LaLuCr2O6 (Pmc21)

The starting structure is that of LaSmCr2O6 (Pmc21), with Sm replaced by Lu. With the Lu_3 pseudopotential, Lu's bonds to O and F come out up to about 1% shorter than in all-electron runs with the same functional, and volumes up to 4% smaller.

Method
VASP relaxed the atoms and the lattice in PBE+U, with PBE PAW potentials (O, Cr_pv, La, Lu_3), a 520 eV cutoff, Gaussian smearing of 0.05 eV, U = 3.7 eV on Cr d and 3×4×4 k-points along the computed cell's own vectors. r2SCAN was run once at that geometry, with no U, from the same starting spins. Its potential for Cr has the 3p shell in the core. The spins are collinear and spin–orbit coupling is left out, so no moment has an orbital part. An atom's moment is the part within a sphere round it, so the atoms' moments needn't add up to the cell's. In a test, such moments on V to Ni lay typically 0.2 to 0.4 μB from measured ordered moments. In a test, a search of spin orders like the one below ended with antiparallel spins for three in four known antiferromagnets, and with parallel ones for seven in eight ferromagnets.

Computing times, on virtual CPUs of a shared server
Method | k-points | Work | Runs | Total CPU time
PBE+U (VASP) | 3×4×4 | 1 cell of 20 atoms, relaxed | 6 | 2 h
r2SCAN (VASP) | 3×4×4 | 1 cell of 20 atoms, fixed geometry | 1 | 48 min
A total includes any relaxation, mostly from another method's geometry, and further runs for band edges, spin states, other properties or references, whose cells and meshes can differ.

The PBE+U formation energy is against the pure elements, each relaxed by the same method but with no U on Cr. It includes the fitted corrections of Wang et al. (2021) that the Materials Project uses: −0.687 eV for each O and −1.999 eV for each Cr. In a test on known compounds, such values lay typically 0.05 eV per atom from measured enthalpies, and over 0.18 in one case of ten. It doesn't show whether the crystal is stable against other compounds.

Results
Property | Method and value
Net spin moment of the 20-atom cell | PBE+U gives 0.00 μB, r2SCAN gives 0.00 μB
Formation energy | PBE+U gives −3.203 eV/atom
Volume | PBE+U gives 11.65 Å³ per atom

In PBE+U the state given has antiparallel spins that cancel, and a gap at the computed k-points. Its spins started with sizes of 4 μB on Cr. The crystal was first relaxed from a start with parallel spins, and two other patterns of signs were then tried at that geometry. The lower lay 14 meV per atom of Cr below the first state, so it was relaxed in its turn and is the one given. The first had parallel spins, with a net moment of 12.00 μB for this cell. An order that wasn't tried may lie lower. The relaxation kept the symmetry of the atoms and their starting spins. Any distortions of under 0.02 Å were then averaged out.

Structure
The crystal is orthorhombic (Pmc21). Its 20-atom cell in JSON:
{"lattice_angstrom": [[7.7608, 0.0, 0.0], [0.0, 5.3691, 0.0], [0.0, 0.0, 5.5905]], "species": ["O", "O", "O", "O", "O", "O", "O", "O", "O", "O", "O", "O", "Cr", "Cr", "Cr", "Cr", "La", "La", "Lu", "Lu"], "fractional": [[0.8171, 0.5514, 0.8016], [0.1829, 0.4486, 0.3016], [0.2867, 0.9431, 0.1988], [0.7133, 0.0569, 0.6988], [0.7133, 0.9431, 0.1988], [0.2867, 0.0569, 0.6988], [0.1829, 0.5514, 0.8016], [0.8171, 0.4486, 0.3016], [0.0, 0.1286, 0.9543], [0.0, 0.8714, 0.4543], [0.5, 0.3279, 0.02], [0.5, 0.6721, 0.52], [0.7603, 0.7536, 0.5018], [0.2397, 0.2464, 0.0018], [0.2397, 0.7536, 0.5018], [0.7603, 0.2464, 0.0018], [0.5, 0.2377, 0.4517], [0.5, 0.7623, 0.9517], [0.0, 0.2672, 0.5697], [0.0, 0.7328, 0.0697]]}

Spin moments in μB, in the same order of atoms:
PBE+U: 0.00 0.00 0.00 0.00 0.00 0.00 0.00 0.00 0.00 0.00 0.00 0.00 2.88 2.88 −2.88 −2.88 0.00 0.00 0.00 0.00
r2SCAN: 0.00 0.00 0.00 0.00 0.00 0.00 0.00 0.00 0.00 0.00 0.00 0.00 2.79 2.79 −2.79 −2.79 0.00 0.00 0.00 0.00